Relaxed structures: GaAlO3

In GaAlO3, every Ga atom was replaced by In or Bi. Each began in the structure of GaAlO3, and the atoms and the lattice relaxed within its symmetry.

BiAlO3 (R32), relaxed in PBEsol (VASP):
{"group": "R32", "cell": {"a": 5.483, "c": 14.0}, "sites": [["Al", "6c", 0, 0, 0.1056], ["Bi", "6c", 0, 0, 0.3912], ["O", "9d", 0, 0.7462, 0], ["O", "9e", 0, 0.3765, 0.5]]}

InAlO3 (R32), held on the lattice of GaAlO3, relaxed in PBEsol (VASP):
{"group": "R32", "cell": {"a": 4.894, "c": 13.23}, "sites": [["Al", "6c", 0, 0, 0.1025], ["In", "6c", 0, 0, 0.3945], ["O", "9d", 0, 0.7298, 0], ["O", "9e", 0, 0.342, 0.5]]}
